Relaxed structures from a DFT study of Li on C's site in C (Fd-3m); Li relaxed off the site

They can include metastable forms, forms that only their symmetry keeps from distorting, and reference structures, such as a clean host or a free molecule. Many lattices were held, and may come from another functional.

A supercell with the defect (63 C and 1 Li atoms, charge +1, net moment 2 μB), relaxed in r2SCAN:
64
Lattice="0 0 7.1222 0 -7.1222 0 7.1222 0 0" pbc="T T T"
C 4.005 -6.681 0.441
C 2.232 -4.892 0.424
C 5.76 -4.883 0.445
C 0.442 -3.118 0.441
C 4.012 -3.112 0.444
C 2.241 -1.364 0.445
C 5.803 -1.321 0.454
Li 0.772 -6.352 0.77
C 3.113 -5.799 1.324
C 1.325 -4.01 1.324
C 4.874 -3.989 1.336
C 3.134 -2.25 1.336
C 6.679 -2.232 1.336
C 4.892 -0.445 1.336
C 6.482 -5.654 1.469
C 1.47 -0.642 1.469
C 2.232 -6.698 2.23
C 5.76 -6.678 2.24
C 0.426 -4.892 2.23
C 3.994 -4.899 2.224
C 2.225 -3.13 2.224
C 5.781 -3.112 2.227
C 0.446 -1.364 2.24
C 4.012 -1.343 2.227
C 1.325 -5.799 3.112
C 4.874 -5.786 3.133
C 3.112 -4.012 3.111
C 6.665 -3.991 3.131
C 1.338 -2.25 3.133
C 4.898 -2.226 3.119
C 3.132 -0.459 3.131
C 6.679 -0.445 3.116
C 0.442 -6.681 4.004
C 4.012 -6.679 4.01
C 2.225 -4.899 3.993
C 5.781 -4.896 4.01
C 0.445 -3.112 4.01
C 4.006 -3.117 4.005
C 2.228 -1.343 4.01
C 5.79 -1.334 4.01
C 3.134 -5.786 4.872
C 6.679 -5.786 4.891
C 1.338 -3.989 4.872
C 4.898 -4.004 4.897
C 3.12 -2.226 4.897
C 6.677 -2.226 4.897
C 1.338 -0.445 4.891
C 4.898 -0.447 4.897
C 2.241 -6.678 5.759
C 5.803 -6.669 5.802
C 0.446 -4.883 5.759
C 4.012 -4.896 5.78
C 2.228 -3.112 5.78
C 5.79 -3.113 5.789
C 0.455 -1.321 5.802
C 4.011 -1.334 5.789
C 1.47 -5.654 6.48
C 6.627 -0.497 6.626
C 4.892 -5.786 6.678
C 3.132 -3.991 6.664
C 6.679 -4.006 6.678
C 1.338 -2.232 6.678
C 4.898 -2.226 6.676
C 3.117 -0.445 6.678

A supercell with the defect (215 C and 1 Li atoms, charge +1, net moment 2 μB), relaxed in r2SCAN:
216
Lattice="0 0 10.6834 0 -10.6834 0 10.6834 0 0" pbc="T T T"
C 4.008 -10.243 0.44
C 7.564 -10.237 0.446
C 2.23 -8.453 0.423
C 5.784 -8.457 0.443
C 9.316 -8.438 0.448
C 0.44 -6.675 0.44
C 4.011 -6.672 0.442
C 7.553 -6.665 0.444
C 2.226 -4.899 0.443
C 5.788 -4.895 0.445
C 9.346 -4.895 0.445
C 0.447 -3.12 0.446
C 4.019 -3.13 0.444
C 7.569 -3.115 0.448
C 2.244 -1.367 0.448
C 5.789 -1.337 0.445
C 9.364 -1.32 0.456
Li 0.753 -9.922 0.761
C 3.116 -9.36 1.323
C 6.671 -9.347 1.337
C 1.323 -7.567 1.324
C 4.893 -7.569 1.333
C 8.425 -7.539 1.341
C 3.115 -5.79 1.333
C 6.67 -5.781 1.336
C 10.234 -5.784 1.336
C 1.337 -4.013 1.337
C 4.902 -4.013 1.336
C 8.456 -4.006 1.337
C 3.144 -2.258 1.34
C 6.677 -2.227 1.337
C 10.242 -2.234 1.339
C 4.899 -0.449 1.335
C 8.45 -0.441 1.339
C 10.036 -9.207 1.477
C 1.47 -0.644 1.47
C 2.23 -10.26 2.231
C 5.784 -10.24 2.226
C 9.316 -10.235 2.245
C 4 -8.462 2.221
C 7.551 -8.452 2.231
C 0.423 -8.449 2.234
C 2.221 -6.683 2.221
C 5.781 -6.677 2.226
C 9.337 -6.667 2.229
C 0.444 -4.899 2.226
C 4.007 -4.902 2.226
C 7.564 -4.894 2.227
C 2.231 -3.132 2.231
C 5.789 -3.12 2.227
C 9.347 -3.118 2.227
C 0.448 -1.367 2.244
C 4.016 -1.346 2.228
C 7.566 -1.336 2.227
C 1.323 -9.359 3.116
C 4.893 -9.351 3.115
C 8.425 -9.343 3.144
C 3.11 -7.573 3.111
C 6.667 -7.564 3.119
C 10.222 -7.547 3.136
C 1.332 -5.79 3.115
C 4.894 -5.789 3.116
C 8.451 -5.781 3.12
C 3.119 -4.016 3.119
C 6.677 -4.006 3.118
C 10.237 -4.01 3.119
C 1.341 -2.258 3.144
C 4.902 -2.232 3.12
C 8.457 -2.226 3.117
C 3.134 -0.462 3.134
C 6.673 -0.446 3.119
C 10.238 -0.445 3.12
C 0.44 -10.243 4.009
C 4.011 -10.241 4.011
C 7.553 -10.239 4.019
C 2.221 -8.462 4.001
C 5.781 -8.458 4.007
C 9.337 -8.455 4.017
C 0.442 -6.671 4.012
C 4.004 -6.68 4.003
C 7.563 -6.675 4.008
C 2.226 -4.902 4.007
C 5.786 -4.898 4.007
C 9.345 -4.895 4.009
C 0.444 -3.13 4.018
C 4.008 -3.121 4.008
C 7.567 -3.116 4.008
C 2.228 -1.346 4.016
C 5.788 -1.339 4.009
C 9.347 -1.337 4.008
C 3.115 -9.351 4.893
C 6.67 -9.347 4.902
C 10.234 -9.348 4.899
C 1.332 -7.568 4.894
C 4.894 -7.568 4.894
C 8.451 -7.563 4.902
C 3.116 -5.789 4.894
C 6.675 -5.786 4.898
C 10.235 -5.782 4.901
C 1.336 -4.013 4.902
C 4.898 -4.008 4.898
C 8.457 -4.005 4.899
C 3.12 -2.232 4.902
C 6.678 -2.227 4.899
C 10.238 -2.228 4.9
C 1.335 -0.449 4.899
C 4.9 -0.449 4.9
C 8.455 -0.445 4.9
C 2.226 -10.24 5.784
C 5.788 -10.238 5.788
C 9.346 -10.239 5.788
C 0.444 -8.457 5.784
C 4.007 -8.458 5.781
C 7.564 -8.456 5.789
C 2.226 -6.677 5.781
C 5.786 -6.677 5.786
C 9.345 -6.674 5.788
C 0.445 -4.895 5.788
C 4.007 -4.898 5.786
C 7.567 -4.895 5.788
C 2.227 -3.12 5.789
C 5.788 -3.117 5.788
C 9.347 -3.115 5.79
C 0.445 -1.338 5.788
C 4.009 -1.339 5.788
C 7.568 -1.336 5.79
C 1.337 -9.347 6.671
C 4.902 -9.348 6.67
C 8.456 -9.346 6.677
C 3.119 -7.564 6.667
C 6.677 -7.565 6.677
C 10.237 -7.564 6.673
C 1.336 -5.781 6.67
C 4.898 -5.786 6.675
C 8.457 -5.784 6.679
C 3.118 -4.007 6.677
C 6.678 -4.006 6.678
C 10.238 -4.005 6.679
C 1.337 -2.227 6.677
C 4.899 -2.227 6.679
C 8.458 -2.226 6.679
C 3.119 -0.447 6.673
C 6.678 -0.446 6.679
C 10.239 -0.445 6.676
C 0.447 -10.237 7.563
C 4.019 -10.239 7.553
C 7.569 -10.235 7.568
C 2.231 -8.452 7.552
C 5.789 -8.456 7.564
C 9.347 -8.456 7.565
C 0.444 -6.665 7.553
C 4.008 -6.676 7.563
C 7.567 -6.675 7.567
C 2.227 -4.895 7.564
C 5.788 -4.895 7.567
C 9.347 -4.894 7.568
C 0.448 -3.116 7.568
C 4.009 -3.116 7.567
C 7.569 -3.114 7.569
C 2.228 -1.337 7.565
C 5.79 -1.336 7.568
C 9.351 -1.333 7.57
C 3.144 -9.343 8.425
C 10.242 -9.344 8.449
C 1.341 -7.54 8.425
C 1.339 -0.442 8.449
C 6.677 -9.346 8.457
C 4.902 -7.564 8.451
C 8.457 -7.566 8.457
C 3.12 -5.781 8.451
C 6.678 -5.784 8.457
C 10.238 -5.783 8.455
C 1.337 -4.006 8.456
C 4.899 -4.005 8.456
C 8.458 -4.004 8.458
C 3.117 -2.226 8.457
C 6.679 -2.225 8.458
C 10.239 -2.229 8.454
C 4.9 -0.445 8.455
C 8.455 -0.446 8.455
C 2.244 -10.236 9.316
C 5.789 -10.239 9.346
C 4.016 -8.455 9.337
C 7.566 -8.456 9.347
C 0.448 -8.439 9.316
C 2.228 -6.667 9.337
C 5.788 -6.674 9.345
C 9.347 -6.676 9.346
C 0.445 -4.895 9.346
C 4.009 -4.895 9.345
C 7.568 -4.894 9.347
C 2.228 -3.119 9.347
C 5.79 -3.115 9.347
C 4.008 -1.337 9.346
C 9.364 -10.228 9.363
C 9.351 -3.113 9.35
C 0.455 -1.322 9.361
C 7.571 -1.333 9.351
C 1.47 -9.214 10.039
C 4.899 -9.348 10.234
C 8.45 -9.345 10.242
C 6.673 -7.564 10.237
C 10.238 -7.563 10.238
C 3.134 -7.549 10.221
C 1.335 -5.785 10.234
C 4.9 -5.783 10.234
C 8.455 -5.783 10.238
C 3.119 -4.01 10.237
C 6.678 -4.005 10.237
C 10.239 -4.007 10.239
C 1.339 -2.234 10.241
C 4.9 -2.228 10.238
C 8.455 -2.228 10.238
C 10.189 -0.497 10.186
C 3.12 -0.445 10.238
C 6.677 -0.445 10.239

A supercell with the defect (63 C and 1 Li atoms, charge +1, net moment 2 μB), relaxed in HSE06 with r2SCAN's correction to the forces for the k-mesh:
64
Lattice="0 0 7.0868 0 -7.0868 0 7.0868 0 0" pbc="T T T"
C 3.985 -6.649 0.437
C 2.221 -4.867 0.42
C 5.729 -4.858 0.44
C 0.439 -3.104 0.437
C 3.991 -3.097 0.44
C 2.23 -1.36 0.44
C 5.774 -1.315 0.453
Li 0.804 -6.287 0.799
C 3.096 -5.769 1.318
C 1.316 -3.989 1.318
C 4.847 -3.969 1.33
C 3.116 -2.238 1.33
C 6.643 -2.22 1.331
C 4.865 -0.442 1.331
C 6.446 -5.629 1.458
C 1.457 -0.64 1.46
C 2.221 -6.667 2.22
C 5.729 -6.647 2.228
C 0.421 -4.867 2.219
C 3.973 -4.876 2.211
C 2.213 -3.115 2.211
C 5.751 -3.098 2.214
C 0.441 -1.36 2.229
C 3.99 -1.338 2.215
C 1.316 -5.769 3.097
C 4.847 -5.756 3.118
C 3.094 -3.991 3.096
C 6.629 -3.971 3.116
C 1.329 -2.238 3.118
C 4.871 -2.214 3.104
C 3.114 -0.456 3.116
C 6.643 -0.442 3.101
C 0.439 -6.649 3.983
C 3.991 -6.646 3.99
C 2.213 -4.876 3.972
C 5.751 -4.872 3.989
C 0.442 -3.097 3.99
C 3.986 -3.103 3.984
C 2.216 -1.337 3.989
C 5.761 -1.328 3.989
C 3.116 -5.756 4.849
C 1.329 -3.969 4.849
C 6.643 -5.756 4.866
C 4.871 -3.983 4.873
C 3.102 -2.214 4.873
C 6.642 -2.212 4.875
C 1.329 -0.442 4.866
C 4.873 -0.443 4.875
C 2.23 -6.647 5.727
C 0.441 -4.858 5.727
C 3.99 -4.872 5.749
C 2.216 -3.098 5.749
C 5.774 -6.634 5.772
C 5.761 -3.098 5.759
C 0.454 -1.315 5.772
C 3.991 -1.328 5.759
C 1.457 -5.627 6.447
C 4.865 -5.756 6.644
C 3.114 -3.97 6.631
C 6.643 -3.986 6.645
C 1.329 -2.22 6.644
C 4.873 -2.212 6.644
C 6.596 -0.489 6.598
C 3.099 -0.442 6.645

A supercell with the defect (63 C and 1 Li atoms, charge +1, net moment 2 μB), relaxed in PBEsol with r2SCAN's correction to the forces for the k-mesh:
64
Lattice="0 0 7.1099 0 -7.1099 0 7.1099 0 0" pbc="T T T"
C 3.998 -6.671 0.439
C 2.225 -4.887 0.422
C 5.751 -4.876 0.442
C 0.441 -3.114 0.439
C 4.005 -3.107 0.442
C 2.236 -1.362 0.442
C 5.796 -1.317 0.454
Li 0.773 -6.331 0.779
C 3.105 -5.788 1.322
C 1.32 -4.003 1.322
C 4.862 -3.981 1.337
C 3.127 -2.246 1.336
C 6.665 -2.227 1.335
C 4.882 -0.443 1.335
C 6.464 -5.641 1.469
C 1.462 -0.64 1.462
C 2.225 -6.688 2.223
C 5.751 -6.668 2.234
C 0.423 -4.885 2.225
C 3.987 -4.891 2.218
C 2.22 -3.125 2.218
C 5.77 -3.108 2.222
C 0.444 -1.362 2.234
C 4.004 -1.341 2.222
C 1.32 -5.788 3.107
C 4.862 -5.773 3.129
C 3.104 -4.004 3.106
C 6.65 -3.982 3.128
C 1.335 -2.246 3.128
C 4.888 -2.22 3.115
C 3.125 -0.458 3.126
C 6.666 -0.443 3.111
C 0.441 -6.671 3.996
C 4.005 -6.668 4.003
C 2.22 -4.892 3.985
C 5.77 -4.888 4.002
C 0.443 -3.107 4.003
C 3.999 -3.112 3.998
C 2.224 -1.341 4.002
C 5.781 -1.331 4.003
C 3.127 -5.774 4.864
C 6.665 -5.775 4.882
C 1.335 -3.982 4.864
C 4.888 -3.995 4.89
C 3.114 -2.221 4.889
C 6.665 -2.219 4.891
C 1.334 -0.444 4.882
C 4.89 -0.445 4.891
C 2.236 -6.667 5.748
C 0.444 -4.876 5.748
C 5.796 -6.656 5.793
C 4.004 -4.888 5.769
C 2.224 -3.108 5.769
C 5.781 -3.107 5.779
C 0.456 -1.317 5.793
C 4.005 -1.331 5.779
C 1.462 -5.648 6.469
C 6.624 -0.487 6.623
C 4.882 -5.775 6.667
C 3.125 -3.984 6.651
C 6.666 -3.999 6.667
C 1.334 -2.228 6.666
C 4.89 -2.219 6.665
C 3.11 -0.443 6.667
